Relaxed structures: YGaSnSi

Biaxial strain was applied to YGaSnSi in the (110) plane. Positive strain is tensile. Indices refer to the conventional cell of the ordered crystal (P4/mmm). The atoms and the rest of the lattice relaxed, so that the only stress is the imposed one.

YGaSnSi (P4/mmm), unstable to distortion according to a learned potential, relaxed in SG4 (VASP):
{"group": "P4/mmm", "cell": {"a": 4.27, "c": 8.922}, "sites": [["Ga", "2h", 0.5, 0.5, 0.2025], ["Si", "2f", 0, 0.5, 0], ["Sn", "2e", 0, 0.5, 0.5], ["Y", "2g", 0, 0, 0.222]]}

YGaSnSi (P4/mmm), unstable to distortion according to a learned potential, relaxed in r2SCAN+D3(BJ)-ATM (our DFT code):
{"group": "P4/mmm", "cell": {"a": 4.291, "c": 9.048}, "sites": [["Ga", "2h", 0.5, 0.5, 0.1963], ["Si", "2f", 0, 0.5, 0], ["Sn", "2e", 0, 0.5, 0.5], ["Y", "2g", 0, 0, 0.2229]]}

YGaSnSi (P4/mmm), unstable to distortion according to a learned potential, relaxed in HISS (our DFT code):
{"group": "P4/mmm", "cell": {"a": 4.276, "c": 9.131}, "sites": [["Ga", "2h", 0.5, 0.5, 0.1968], ["Si", "2f", 0, 0.5, 0], ["Sn", "2e", 0, 0.5, 0.5], ["Y", "2g", 0, 0, 0.2215]]}

YGaSnSi (P4/mmm), unstable to distortion according to a learned potential, relaxed in HSE06 (our DFT code):
{"group": "P4/mmm", "cell": {"a": 4.292, "c": 9.142}, "sites": [["Ga", "2h", 0.5, 0.5, 0.1994], ["Si", "2f", 0, 0.5, 0], ["Sn", "2e", 0, 0.5, 0.5], ["Y", "2g", 0, 0, 0.2206]]}

YGaSnSi (P4/mmm), +1% biaxial strain in the (110) plane, relaxed in r2SCAN (our DFT code):
{"group": "Cmmm", "cell": {"a": 6.061, "b": 6.16, "c": 9.189}, "sites": [["Ga", "4l", 0, 0.5, 0.3074], ["Si", "4f", 0.25, 0.25, 0.5], ["Sn", "4e", 0.25, 0.25, 0], ["Y", "4k", 0, 0, 0.2787]]}

YGaSnSi (P4/mmm), +1% biaxial strain in the (110) plane, relaxed in PBEsol (our DFT code):
{"group": "Cmmm", "cell": {"a": 6.009, "b": 6.107, "c": 9.039}, "sites": [["Ga", "4l", 0, 0.5, 0.2997], ["Si", "4f", 0.25, 0.25, 0.5], ["Sn", "4e", 0.25, 0.25, 0], ["Y", "4k", 0, 0, 0.2792]]}

YGaSnSi (P4/mmm), +1% biaxial strain in the (110) plane, relaxed in SG4 (VASP):
{"group": "Cmmm", "cell": {"a": 6.001, "b": 6.099, "c": 9.011}, "sites": [["Ga", "4l", 0, 0.5, 0.2987], ["Si", "4f", 0.25, 0.25, 0.5], ["Sn", "4e", 0.25, 0.25, 0], ["Y", "4k", 0, 0, 0.2789]]}

YGaSnSi (P4/mmm), +1% biaxial strain in the (110) plane, relaxed in r2SCAN+D3(BJ)-ATM (our DFT code):
{"group": "Cmmm", "cell": {"a": 6.034, "b": 6.129, "c": 9.14}, "sites": [["Ga", "4l", 0, 0.5, 0.3057], ["Si", "4f", 0.25, 0.25, 0.5], ["Sn", "4e", 0.25, 0.25, 0], ["Y", "4k", 0, 0, 0.2778]]}

YGaSnSi (P4/mmm), +1% biaxial strain in the (110) plane, relaxed in HISS (our DFT code):
{"group": "Cmmm", "cell": {"a": 6.027, "b": 6.109, "c": 9.223}, "sites": [["Ga", "4l", 0, 0.5, 0.3046], ["Si", "4f", 0.25, 0.25, 0.5], ["Sn", "4e", 0.25, 0.25, 0], ["Y", "4k", 0, 0, 0.2792]]}

YGaSnSi (P4/mmm), +1% biaxial strain in the (110) plane, relaxed in HSE06 (our DFT code):
{"group": "Cmmm", "cell": {"a": 6.049, "b": 6.131, "c": 9.233}, "sites": [["Ga", "4l", 0, 0.5, 0.3017], ["Si", "4f", 0.25, 0.25, 0.5], ["Sn", "4e", 0.25, 0.25, 0], ["Y", "4k", 0, 0, 0.2801]]}

YGaSnSi (P4/mmm), +2% biaxial strain in the (110) plane, relaxed in r2SCAN (our DFT code):
{"group": "Cmmm", "cell": {"a": 6.031, "b": 6.221, "c": 9.28}, "sites": [["Ga", "4l", 0, 0.5, 0.3096], ["Si", "4f", 0.25, 0.25, 0.5], ["Sn", "4e", 0.25, 0.25, 0], ["Y", "4k", 0, 0, 0.2795]]}

YGaSnSi (P4/mmm), +2% biaxial strain in the (110) plane, relaxed in PBEsol (our DFT code):
{"group": "Cmmm", "cell": {"a": 5.981, "b": 6.168, "c": 9.128}, "sites": [["Ga", "4l", 0, 0.5, 0.3011], ["Si", "4f", 0.25, 0.25, 0.5], ["Sn", "4e", 0.25, 0.25, 0], ["Y", "4k", 0, 0, 0.2802]]}

YGaSnSi (P4/mmm), +2% biaxial strain in the (110) plane, relaxed in SG4 (VASP):
{"group": "Cmmm", "cell": {"a": 5.974, "b": 6.159, "c": 9.1}, "sites": [["Ga", "4l", 0, 0.5, 0.3], ["Si", "4f", 0.25, 0.25, 0.5], ["Sn", "4e", 0.25, 0.25, 0], ["Y", "4k", 0, 0, 0.2799]]}

YGaSnSi (P4/mmm), +2% biaxial strain in the (110) plane, relaxed in r2SCAN+D3(BJ)-ATM (our DFT code):
{"group": "Cmmm", "cell": {"a": 6.004, "b": 6.19, "c": 9.231}, "sites": [["Ga", "4l", 0, 0.5, 0.308], ["Si", "4f", 0.25, 0.25, 0.5], ["Sn", "4e", 0.25, 0.25, 0], ["Y", "4k", 0, 0, 0.2785]]}

YGaSnSi (P4/mmm), +2% biaxial strain in the (110) plane, relaxed in HISS (our DFT code):
{"group": "Cmmm", "cell": {"a": 6.008, "b": 6.169, "c": 9.314}, "sites": [["Ga", "4l", 0, 0.5, 0.3064], ["Si", "4f", 0.25, 0.25, 0.5], ["Sn", "4e", 0.25, 0.25, 0], ["Y", "4k", 0, 0, 0.28]]}

YGaSnSi (P4/mmm), +2% biaxial strain in the (110) plane, relaxed in HSE06 (our DFT code):
{"group": "Cmmm", "cell": {"a": 6.029, "b": 6.192, "c": 9.325}, "sites": [["Ga", "4l", 0, 0.5, 0.3033], ["Si", "4f", 0.25, 0.25, 0.5], ["Sn", "4e", 0.25, 0.25, 0], ["Y", "4k", 0, 0, 0.281]]}

YGaSnSi (P4/mmm), +3% biaxial strain in the (110) plane, relaxed in r2SCAN (our DFT code):
{"group": "Cmmm", "cell": {"a": 6.005, "b": 6.282, "c": 9.371}, "sites": [["Ga", "4l", 0, 0.5, 0.3122], ["Si", "4f", 0.25, 0.25, 0.5], ["Sn", "4e", 0.25, 0.25, 0], ["Y", "4k", 0, 0, 0.2803]]}

YGaSnSi (P4/mmm), +3% biaxial strain in the (110) plane, relaxed in PBEsol (our DFT code):
{"group": "Cmmm", "cell": {"a": 5.959, "b": 6.228, "c": 9.218}, "sites": [["Ga", "4l", 0, 0.5, 0.3029], ["Si", "4f", 0.25, 0.25, 0.5], ["Sn", "4e", 0.25, 0.25, 0], ["Y", "4k", 0, 0, 0.2813]]}

YGaSnSi (P4/mmm), +3% biaxial strain in the (110) plane, relaxed in SG4 (VASP):
{"group": "Cmmm", "cell": {"a": 5.952, "b": 6.22, "c": 9.189}, "sites": [["Ga", "4l", 0, 0.5, 0.302], ["Si", "4f", 0.25, 0.25, 0.5], ["Sn", "4e", 0.25, 0.25, 0], ["Y", "4k", 0, 0, 0.2809]]}

YGaSnSi (P4/mmm), +3% biaxial strain in the (110) plane, relaxed in r2SCAN+D3(BJ)-ATM (our DFT code):
{"group": "Cmmm", "cell": {"a": 5.978, "b": 6.25, "c": 9.321}, "sites": [["Ga", "4l", 0, 0.5, 0.3107], ["Si", "4f", 0.25, 0.25, 0.5], ["Sn", "4e", 0.25, 0.25, 0], ["Y", "4k", 0, 0, 0.2793]]}

YGaSnSi (P4/mmm), +3% biaxial strain in the (110) plane, relaxed in HISS (our DFT code):
{"group": "Cmmm", "cell": {"a": 5.989, "b": 6.23, "c": 9.406}, "sites": [["Ga", "4l", 0, 0.5, 0.3088], ["Si", "4f", 0.25, 0.25, 0.5], ["Sn", "4e", 0.25, 0.25, 0], ["Y", "4k", 0, 0, 0.2809]]}

YGaSnSi (P4/mmm), +3% biaxial strain in the (110) plane, relaxed in HSE06 (our DFT code):
{"group": "Cmmm", "cell": {"a": 6.009, "b": 6.253, "c": 9.416}, "sites": [["Ga", "4l", 0, 0.5, 0.3053], ["Si", "4f", 0.25, 0.25, 0.5], ["Sn", "4e", 0.25, 0.25, 0], ["Y", "4k", 0, 0, 0.2819]]}

YGaSnSi (P4/mmm), +3% biaxial strain in the (110) plane, other dimensions held, relaxed in r2SCAN (our DFT code):
{"group": "Cmmm", "cell": {"a": 6.099, "b": 6.282, "c": 9.371}, "sites": [["Ga", "4l", 0, 0.5, 0.3119], ["Si", "4f", 0.25, 0.25, 0.5], ["Sn", "4e", 0.25, 0.25, 0], ["Y", "4k", 0, 0, 0.2813]]}

YGaSnSi (P4/mmm), +3% biaxial strain in the (110) plane, other dimensions held, relaxed in PBEsol (our DFT code):
{"group": "Cmmm", "cell": {"a": 6.047, "b": 6.228, "c": 9.218}, "sites": [["Ga", "4l", 0, 0.5, 0.303], ["Si", "4f", 0.25, 0.25, 0.5], ["Sn", "4e", 0.25, 0.25, 0], ["Y", "4k", 0, 0, 0.2821]]}

YGaSnSi (P4/mmm), +3% biaxial strain in the (110) plane, other dimensions held, relaxed in SG4 (VASP):
{"group": "Cmmm", "cell": {"a": 6.038, "b": 6.22, "c": 9.189}, "sites": [["Ga", "4l", 0, 0.5, 0.3022], ["Si", "4f", 0.25, 0.25, 0.5], ["Sn", "4e", 0.25, 0.25, 0], ["Y", "4k", 0, 0, 0.2816]]}

YGaSnSi (P4/mmm), +3% biaxial strain in the (110) plane, other dimensions held, relaxed in r2SCAN+D3(BJ)-ATM (our DFT code):
{"group": "Cmmm", "cell": {"a": 6.068, "b": 6.25, "c": 9.321}, "sites": [["Ga", "4l", 0, 0.5, 0.3104], ["Si", "4f", 0.25, 0.25, 0.5], ["Sn", "4e", 0.25, 0.25, 0], ["Y", "4k", 0, 0, 0.2802]]}

YGaSnSi (P4/mmm), +3% biaxial strain in the (110) plane, other dimensions held, relaxed in HISS (our DFT code):
{"group": "Cmmm", "cell": {"a": 6.048, "b": 6.23, "c": 9.406}, "sites": [["Ga", "4l", 0, 0.5, 0.3084], ["Si", "4f", 0.25, 0.25, 0.5], ["Sn", "4e", 0.25, 0.25, 0], ["Y", "4k", 0, 0, 0.2813]]}

YGaSnSi (P4/mmm), +3% biaxial strain in the (110) plane, other dimensions held, relaxed in HSE06 (our DFT code):
{"group": "Cmmm", "cell": {"a": 6.07, "b": 6.253, "c": 9.416}, "sites": [["Ga", "4l", 0, 0.5, 0.3051], ["Si", "4f", 0.25, 0.25, 0.5], ["Sn", "4e", 0.25, 0.25, 0], ["Y", "4k", 0, 0, 0.2823]]}
